Relaxed structures: Y2Ir4NiGa3

In Y2Ir4NiGa3, one Ga atom in 9 (4-fold site) was replaced by Al, Zn or Ge. All runs used one cell of 30 atoms, in which the atoms and the lattice relaxed.

Y2Ir4NiGa3 (C222), relaxed in r2SCAN:
{"group": "C222", "cell": {"a": 5.755, "b": 5.759, "c": 10.491}, "sites": [["Ga", "2b", 0, 0.5, 0], ["Ga", "4k", 0.25, 0.25, 0.3662], ["Ir", "2c", 0, 0.5, 0.5], ["Ir", "2d", 0, 0, 0.5], ["Ir", "4k", 0.25, 0.25, 0.1353], ["Ni", "2a", 0, 0, 0], ["Y", "4k", 0.25, 0.25, 0.7497]]}

Al substituting for Ga (4-fold site) in Y2Ir4NiGa3 (C222), 1 in 9, relaxed in r2SCAN:
{"group": "C222", "cell": {"a": 5.752, "b": 17.245, "c": 10.504}, "sites": [["Al", "2b", 0, 0.5, 0], ["Ga", "4g", 0, 0.1664, 0], ["Ga", "4k", 0.25, 0.25, 0.366], ["Ga", "8l", 0.2499, 0.4168, 0.6339], ["Ir", "2c", 0, 0.5, 0.5], ["Ir", "2d", 0, 0, 0.5], ["Ir", "4h", 0, 0.1666, 0.5], ["Ir", "4h", 0, 0.3333, 0.5], ["Ir", "4k", 0.25, 0.25, 0.1352], ["Ir", "8l", 0.2484, 0.4173, 0.8652], ["Ni", "2a", 0, 0, 0], ["Ni", "4g", 0, 0.334, 0], ["Y", "4k", 0.25, 0.25, 0.7493], ["Y", "8l", 0.2489, 0.4166, 0.2508]]}

Al substituting for Ga (4-fold site) in Y2Ir4NiGa3 (C222), 1 in 9, relaxed in PBEsol:
{"group": "C222", "cell": {"a": 5.631, "b": 16.921, "c": 10.736}, "sites": [["Al", "2b", 0, 0.5, 0], ["Ga", "4g", 0, 0.1662, 0], ["Ga", "4k", 0.25, 0.25, 0.3629], ["Ga", "8l", 0.2498, 0.4167, 0.6369], ["Ir", "2c", 0, 0.5, 0.5], ["Ir", "2d", 0, 0, 0.5], ["Ir", "4h", 0, 0.1666, 0.5], ["Ir", "4h", 0, 0.3333, 0.5], ["Ir", "4k", 0.25, 0.25, 0.1377], ["Ir", "8l", 0.2487, 0.4172, 0.8624], ["Ni", "2a", 0, 0, 0], ["Ni", "4g", 0, 0.3339, 0], ["Y", "4k", 0.25, 0.25, 0.7529], ["Y", "8l", 0.2494, 0.4166, 0.2475]]}

Zn substituting for Ga (4-fold site) in Y2Ir4NiGa3 (C222), 1 in 9, relaxed in r2SCAN:
{"group": "C222", "cell": {"a": 5.705, "b": 17.134, "c": 10.638}, "sites": [["Ga", "4g", 0, 0.1665, 0], ["Ga", "4k", 0.25, 0.25, 0.3638], ["Ga", "8l", 0.2499, 0.0836, 0.6342], ["Ir", "2c", 0, 0.5, 0.5], ["Ir", "2d", 0, 0, 0.5], ["Ir", "4h", 0, 0.1672, 0.5], ["Ir", "4h", 0, 0.3328, 0.5], ["Ir", "4k", 0.25, 0.25, 0.1357], ["Ir", "8l", 0.2467, 0.0839, 0.8617], ["Ni", "2a", 0, 0, 0], ["Ni", "4g", 0, 0.3357, 0], ["Y", "4k", 0.25, 0.25, 0.7539], ["Y", "8l", 0.2496, 0.0829, 0.2467], ["Zn", "2b", 0, 0.5, 0]]}

Zn substituting for Ga (4-fold site) in Y2Ir4NiGa3 (C222), 1 in 9, relaxed in PBEsol:
{"group": "C222", "cell": {"a": 5.606, "b": 16.856, "c": 10.812}, "sites": [["Ga", "4g", 0, 0.1664, 0], ["Ga", "4k", 0.25, 0.25, 0.3617], ["Ga", "8l", 0.2498, 0.0836, 0.6368], ["Ir", "2c", 0, 0.5, 0.5], ["Ir", "2d", 0, 0, 0.5], ["Ir", "4h", 0, 0.1671, 0.5], ["Ir", "4h", 0, 0.3329, 0.5], ["Ir", "4k", 0.25, 0.25, 0.1379], ["Ir", "8l", 0.2472, 0.0838, 0.8597], ["Ni", "2a", 0, 0, 0], ["Ni", "4g", 0, 0.3352, 0], ["Y", "4k", 0.25, 0.25, 0.7555], ["Y", "8l", 0.2499, 0.0828, 0.2443], ["Zn", "2b", 0, 0.5, 0]]}

Ge substituting for Ga (4-fold site) in Y2Ir4NiGa3 (C222), 1 in 9, relaxed in r2SCAN:
{"group": "C222", "cell": {"a": 5.815, "b": 17.415, "c": 10.323}, "sites": [["Ga", "4g", 0, 0.1671, 0], ["Ga", "4k", 0.25, 0.25, 0.3697], ["Ga", "8l", 0.2499, 0.0828, 0.6344], ["Ge", "2b", 0, 0.5, 0], ["Ir", "2c", 0, 0.5, 0.5], ["Ir", "2d", 0, 0, 0.5], ["Ir", "4h", 0, 0.1657, 0.5], ["Ir", "4h", 0, 0.3343, 0.5], ["Ir", "4k", 0.25, 0.25, 0.1354], ["Ir", "8l", 0.2447, 0.4172, 0.8695], ["Ni", "2a", 0, 0, 0], ["Ni", "4g", 0, 0.33, 0], ["Y", "4k", 0.25, 0.25, 0.7454], ["Y", "8l", 0.2498, 0.084, 0.2519]]}

Ge substituting for Ga (4-fold site) in Y2Ir4NiGa3 (C222), 1 in 9, relaxed in PBEsol:
{"group": "C222", "cell": {"a": 5.678, "b": 17.045, "c": 10.593}, "sites": [["Ga", "4g", 0, 0.1675, 0], ["Ga", "4k", 0.25, 0.25, 0.3664], ["Ga", "8l", 0.2499, 0.4172, 0.6378], ["Ge", "2b", 0, 0.5, 0], ["Ir", "2c", 0, 0.5, 0.5], ["Ir", "2d", 0, 0, 0.5], ["Ir", "4h", 0, 0.1655, 0.5], ["Ir", "4h", 0, 0.3344, 0.5], ["Ir", "4k", 0.25, 0.25, 0.139], ["Ir", "8l", 0.245, 0.4171, 0.8661], ["Ni", "2a", 0, 0, 0], ["Ni", "4g", 0, 0.3301, 0], ["Y", "4k", 0.25, 0.25, 0.7491], ["Y", "8l", 0.2493, 0.0841, 0.2482]]}
